Relaxed structures: SrLa2HfO6

In SrLa2HfO6, one O atom in 18 (next to 1 Hf, 2 La and 1 Sr) was replaced by N, P or S. All runs used one cell of 30 atoms, in which the atoms and the lattice relaxed.

SrLa2HfO6 (R3), relaxed in HSE06:
{"group": "R3", "cell": {"a": 6.001, "c": 15.298}, "sites": [["Hf", "3a", 0, 0, 0.5113], ["La", "3a", 0, 0, 0.2265], ["La", "3a", 0, 0, 0.7288], ["O", "9b", 0.0018, 0.734, 0.6043], ["O", "9b", 0.051, 0.3405, 0.1147], ["Sr", "3a", 0, 0, 0.0003]]}

N substituting for O (next to 1 Hf, 2 La and 1 Sr) in SrLa2HfO6 (R3), 1 in 18, spin-polarized, relaxed in HSE06:
30
Lattice="-3.0008 5.2247 0.0297 2.9841 5.2152 0.0264 0.0088 -0.0821 -15.3547" pbc="T T T"
O 0.791 1.999 -14.404
O -1.6 3.407 -14.396
O 0.804 4.779 -14.382
La 0 6.869 -13.706
Hf 0.002 3.382 -12.969
O -1.107 1.894 -12.034
O 1.832 3.151 -12.01
O -0.723 5.072 -11.987
La -0.019 10.343 -11.164
Sr -0.01 6.803 -10.25
O 1.458 5.102 -9.276
O 0.813 1.363 -9.24
N 0.757 8.904 -9.176
La 0.005 3.415 -8.51
Hf 0.017 -0.003 -7.812
O -0.696 1.69 -6.83
O 1.847 3.759 -6.818
O -1.163 5.001 -6.831
La -0.007 6.983 -6.035
Sr 0.001 3.504 -5.068
O 0.781 5.585 -4.125
O -1.61 6.978 -4.122
O 0.785 8.364 -4.117
La 0 0.01 -3.478
Hf -0.013 6.973 -2.701
O -1.116 5.495 -1.736
O 1.811 6.738 -1.73
O -0.73 8.666 -1.722
La -0.012 3.484 -0.939
Sr 0 0.003 -0.018

N substituting for O (next to 1 Hf, 2 La and 1 Sr) in SrLa2HfO6 (R3), 1 in 18, spin-polarized, relaxed in PBEsol:
30
Lattice="-2.9829 5.2029 0.0379 2.9769 5.1996 0.0253 0.0324 -0.0931 -15.1491" pbc="T T T"
O 0.814 1.974 -14.214
O -1.558 3.381 -14.202
O 0.837 4.741 -14.191
La 0.039 6.829 -13.529
Hf 0.037 3.353 -12.776
O -1.087 1.877 -11.854
O -0.67 5.049 -11.809
O -1.115 8.309 -11.805
La 0.028 10.292 -11.024
Sr 0.014 6.778 -10.091
O 1.487 5.065 -9.176
O 0.814 1.362 -9.126
N 0.767 8.882 -9.04
La -0.003 3.4 -8.413
Hf 0.028 -0.013 -7.697
O -0.683 1.693 -6.731
O 1.822 3.761 -6.712
O -1.142 4.968 -6.722
La 0.002 6.963 -5.965
Sr 0.004 3.492 -4.99
O 0.782 5.568 -4.076
O -1.594 6.951 -4.068
O 0.787 8.331 -4.069
La 0.002 0.011 -3.448
Hf -0.005 6.946 -2.648
O -1.116 5.476 -1.698
O 1.819 6.7 -1.697
O -0.705 8.644 -1.682
La -0.004 3.468 -0.933
Sr -2.979 5.203 0.024

N substituting for O (next to 1 Hf, 2 La and 1 Sr) in SrLa2HfO6 (R3), 1 in 18, spin-polarized, relaxed in r2SCAN:
30
Lattice="-3.0087 5.2398 0.0347 2.9941 5.2315 0.0272 0.0194 -0.0914 -15.2432" pbc="T T T"
O 0.794 1.988 -14.296
O -1.589 3.417 -14.286
O 0.829 4.772 -14.271
La 0.015 6.878 -13.64
Hf 0.016 3.379 -12.863
O -1.105 1.898 -11.933
O 1.845 3.134 -11.911
O -0.697 5.07 -11.882
La -0.004 10.363 -11.102
Sr 0 6.818 -10.177
O 1.478 5.121 -9.212
O -2.179 6.603 -9.132
N 0.753 8.925 -9.089
La 0.005 3.422 -8.476
Hf 0.022 -0.006 -7.745
O -0.68 1.694 -6.764
O -1.171 5.005 -6.761
O 1.848 3.792 -6.748
La -0.004 7.008 -6.012
Sr 0.001 3.515 -5.032
O 0.774 5.599 -4.09
O -1.611 7.01 -4.084
O 0.796 8.381 -4.081
La 0 0.011 -3.489
Hf -0.012 6.993 -2.667
O -1.123 5.524 -1.705
O 1.81 6.746 -1.701
O -0.715 8.689 -1.69
La -0.01 3.493 -0.953
Sr 0.001 0 -0.025

P substituting for O (next to 1 Hf, 2 La and 1 Sr) in SrLa2HfO6 (R3), 1 in 18, spin-polarized, relaxed in HSE06:
30
Lattice="-3.0419 5.2205 0.0155 2.9962 5.1927 0.2738 -0.6557 -0.4188 -16.3438" pbc="T T T"
O -2.476 2.998 -15.484
O -0.081 1.573 -15.441
O -0.037 4.343 -15.335
La -0.93 6.409 -14.654
Hf -0.941 2.931 -13.991
O -1.704 4.62 -13.057
O 0.887 2.632 -13
O 0.92 6.602 -12.898
La 1.93 4.57 -12.195
Sr -0.991 6.271 -11.127
O 0.553 4.662 -10.502
P 0.392 8.601 -9.401
O -2.283 6.572 -9.171
La 0.32 3.483 -8.643
Hf -2.76 5.314 -7.721
O -1.018 5.019 -6.867
O -0.58 1.676 -6.796
O 1.962 3.861 -6.74
La 0.11 7.041 -5.964
Sr 0.067 3.515 -5.088
O -1.598 6.967 -4.155
O 0.791 5.585 -4.059
O 0.781 8.376 -4.029
La -3.062 5.246 -3.565
Hf -0.072 6.942 -2.653
O -1.221 5.463 -1.764
O -0.842 8.623 -1.687
O 1.727 6.705 -1.627
La -0.128 3.436 -0.955
Sr 2.845 5.128 0.132

P substituting for O (next to 1 Hf, 2 La and 1 Sr) in SrLa2HfO6 (R3), 1 in 18, spin-polarized, relaxed in PBEsol:
30
Lattice="-3.0288 5.2037 0.0263 2.9784 5.1739 0.2705 -0.6232 -0.4344 -16.1365" pbc="T T T"
O -0.05 1.552 -15.25
O -2.426 2.973 -15.288
O 0.005 4.305 -15.138
La -0.887 6.368 -14.481
Hf -0.898 2.901 -13.794
O -1.656 4.595 -12.88
O 0.926 2.583 -12.826
O 0.937 6.556 -12.726
La 1.965 4.531 -12.049
Sr -0.962 6.239 -10.984
O 0.563 4.617 -10.376
P 0.37 8.578 -9.268
O -2.272 6.543 -9.058
La 0.308 3.459 -8.517
Hf -2.747 5.289 -7.604
O -1.007 4.982 -6.761
O -0.563 1.681 -6.698
O 1.933 3.853 -6.635
La 0.105 7.017 -5.902
Sr 0.065 3.502 -5.002
O -1.587 6.943 -4.104
O 0.785 5.568 -4.012
O 0.776 8.345 -3.978
La -3.044 5.228 -3.527
Hf -0.07 6.919 -2.602
O -1.225 5.448 -1.726
O 1.728 6.666 -1.595
O -0.827 8.603 -1.647
La -0.123 3.425 -0.949
Sr 2.836 5.11 0.133

P substituting for O (next to 1 Hf, 2 La and 1 Sr) in SrLa2HfO6 (R3), 1 in 18, spin-polarized, relaxed in r2SCAN:
30
Lattice="-3.0497 5.233 0.0212 3.004 5.2055 0.2766 -0.6533 -0.4355 -16.2575" pbc="T T T"
O -0.092 1.559 -15.358
O -2.474 3.007 -15.398
O -0.015 4.328 -15.24
La -0.925 6.41 -14.609
Hf -0.939 2.921 -13.903
O -1.693 4.616 -12.98
O 0.886 2.598 -12.923
O 0.913 6.611 -12.827
La 1.944 4.565 -12.162
Sr -0.997 6.273 -11.079
O 0.558 4.648 -10.464
P 0.391 8.596 -9.322
O -2.29 6.579 -9.113
La 0.316 3.486 -8.592
Hf -2.765 5.319 -7.666
O -1.028 5.015 -6.809
O -0.56 1.668 -6.726
O 1.957 3.885 -6.683
La 0.114 7.057 -5.944
Sr 0.068 3.522 -5.048
O -1.596 6.993 -4.123
O 0.782 5.594 -4.026
O 0.79 8.391 -3.998
La -3.069 5.262 -3.574
Hf -0.072 6.961 -2.621
O -1.226 5.494 -1.734
O -0.829 8.645 -1.66
O 1.726 6.713 -1.602
La -0.127 3.447 -0.961
Sr 2.854 5.144 0.124

S substituting for O (next to 1 Hf, 2 La and 1 Sr) in SrLa2HfO6 (R3), 1 in 18, relaxed in HSE06:
30
Lattice="-3.0391 5.282 0.0593 2.9964 5.2574 0.1177 -0.1479 -0.2588 -15.4259" pbc="T T T"
O 0.6 1.847 -14.507
O -1.828 3.217 -14.529
O 0.563 4.623 -14.455
La -0.232 6.723 -13.833
Hf -0.242 3.195 -13.075
O 1.579 3.026 -12.058
O -1.061 4.872 -12.132
O 1.654 6.88 -12.117
La 2.714 4.955 -11.188
Sr -0.279 6.47 -10.424
O 1.364 5.154 -9.232
O -2.291 6.493 -9.167
S 0.627 8.523 -8.933
La 0.323 3.339 -8.392
Hf -2.986 5.331 -7.629
O -0.578 1.695 -6.691
O -1.194 5.111 -6.72
O 1.854 3.891 -6.596
La 0.029 7.085 -5.951
Sr 0.002 3.579 -4.961
O 0.772 5.682 -4.044
O -1.63 7.072 -4.048
O 0.767 8.47 -4.006
La -0.007 0.035 -3.514
Hf -0.049 7.06 -2.623
O -1.167 5.562 -1.691
O 1.78 6.803 -1.643
O -0.781 8.758 -1.646
La -0.058 3.519 -0.96
Sr 2.953 5.25 0.078

S substituting for O (next to 1 Hf, 2 La and 1 Sr) in SrLa2HfO6 (R3), 1 in 18, relaxed in PBEsol:
30
Lattice="-3.0204 5.2618 0.0646 2.989 5.2437 0.1151 -0.1298 -0.2658 -15.2002" pbc="T T T"
O 0.619 1.834 -14.305
O -1.791 3.194 -14.329
O 0.586 4.592 -14.25
La -0.199 6.692 -13.662
Hf -0.216 3.172 -12.87
O 1.604 2.996 -11.868
O -1.036 4.848 -11.95
O 1.66 6.848 -11.941
La 2.731 4.94 -11.017
Sr -0.258 6.452 -10.283
O 1.376 5.151 -9.076
O -2.282 6.456 -9.059
S 0.618 8.473 -8.769
La 0.324 3.326 -8.276
Hf -2.969 5.309 -7.504
O -0.548 1.705 -6.579
O -1.164 5.076 -6.621
O 1.845 3.891 -6.481
La 0.039 7.064 -5.879
Sr 0.006 3.571 -4.875
O 0.776 5.667 -3.989
O -1.613 7.048 -3.993
O 0.773 8.441 -3.951
La -0.003 0.036 -3.477
Hf -0.039 7.037 -2.568
O -1.167 5.55 -1.647
O 1.786 6.763 -1.603
O -0.752 8.739 -1.601
La -0.051 3.505 -0.962
Sr 2.949 5.236 0.09

S substituting for O (next to 1 Hf, 2 La and 1 Sr) in SrLa2HfO6 (R3), 1 in 18, relaxed in r2SCAN:
30
Lattice="-3.0453 5.302 0.0661 3.0055 5.2792 0.1148 -0.1249 -0.2675 -15.2996" pbc="T T T"
O 0.622 1.844 -14.389
O -1.798 3.225 -14.419
O 0.602 4.617 -14.336
La -0.197 6.737 -13.786
Hf -0.216 3.196 -12.959
O -1.041 4.874 -12.034
O 1.674 6.905 -12.025
O 1.595 3.026 -11.934
La 2.75 4.979 -11.109
Sr -0.256 6.503 -10.366
O 1.383 5.19 -9.133
O -2.282 6.5 -9.102
S 0.628 8.542 -8.834
La 0.339 3.346 -8.35
Hf -2.992 5.352 -7.554
O -0.553 1.702 -6.62
O -1.199 5.124 -6.641
O 1.864 3.925 -6.524
La 0.034 7.111 -5.917
Sr 0.002 3.595 -4.921
O 0.766 5.699 -4.001
O -1.632 7.111 -3.999
O 0.783 8.493 -3.96
La -0.003 0.035 -3.517
Hf -0.044 7.087 -2.581
O -1.169 5.602 -1.647
O 1.777 6.811 -1.603
O -0.756 8.786 -1.602
La -0.052 3.529 -0.978
Sr 2.969 5.27 0.082
